Crystal record: Hf6CoPd2 (Amm2)

The starting structure is a calculated one from the Alexandria database (agm005817255).

We optimised the atoms and lattice with plane-wave r2SCAN in our DFT code, keeping the symmetry. We then ran the hybrid HSE06 (our DFT code) on the result. For comparison we relaxed it with PBEsol (our DFT code) and the machine-learned potential PET-OMat-S.

Computing times, on virtual CPUs of a shared Intel Xeon server
Method | k-points | One run
r2SCAN (our DFT code) | 10×5×5 | 2.5 min on 4 CPUs
r2SCAN (VASP) | 10×5×5 | not given
PBEsol (our DFT code) | 10×5×5 | 2.8 min on 2 CPUs
r2SCAN+rVV10 (our DFT code) | 10×5×5 | 4.7 min on 2 CPUs
HSE06 (our DFT code) | 10×5×5 | 7.1 min on 12 CPUs
HSEsol (our DFT code) | 10×5×5 | 6.5 min on 12 CPUs
PET-OMat-S | n/a | under 1 s on 1 CPU
One run is the wall time to compute the 9-atom cell from scratch, at fixed geometry with those k-points, plus any analysis of its bands, orbitals and charges, which differs between methods.

The properties listed below are for a state with no moment on Co. HSE06 tends to make a metal's bands too wide and its moments too large, so a GGA is often nearer to measurement. The density of states is a broadened average over interpolated bands, and can be 20% or more from the value at the Fermi level itself.

Orthorhombic, Amm2 (No. 38), with a = 3.319 Å, b = 13.920 Å, c = 7.432 Å
Co 2a (0, 0, 0.634)
Pd 4e (1/2, 0.1619, 0.061)
Hf 2a (0, 0, 0.004), 2b (1/2, 0, 0.363), 4d (0, 0.1885, 0.358), 4e (1/2, 0.3694, 0.201)

Property | Method and value
Formation energy (eV/atom) | r2SCAN gives −0.330, PBEsol gives −0.370, PET-OMat-S gives −0.373
Volume per atom (Å³) | r2SCAN gives 19.07, PBEsol gives 18.52, PET-OMat-S gives 19.19
Bulk modulus (GPa) | PBEsol gives 137, PET-OMat-S gives 124
Density of states at E_F (states/eV per atom) | r2SCAN gives 0.98, HSE06 gives 0.80, PBEsol gives 0.98
Shear modulus (GPa) | PBEsol gives 33, PET-OMat-S gives 32
Debye temperature from elasticity (K) | PBEsol gives 198, PET-OMat-S gives 199
Highest phonon at Γ (cm⁻¹) | PBEsol gives 233, PET-OMat-S gives 221

It has no band gap in r2SCAN. It has none in HSE06 or HSEsol either.

At 0 K, PBEsol finds no imaginary vibration at the zone centre.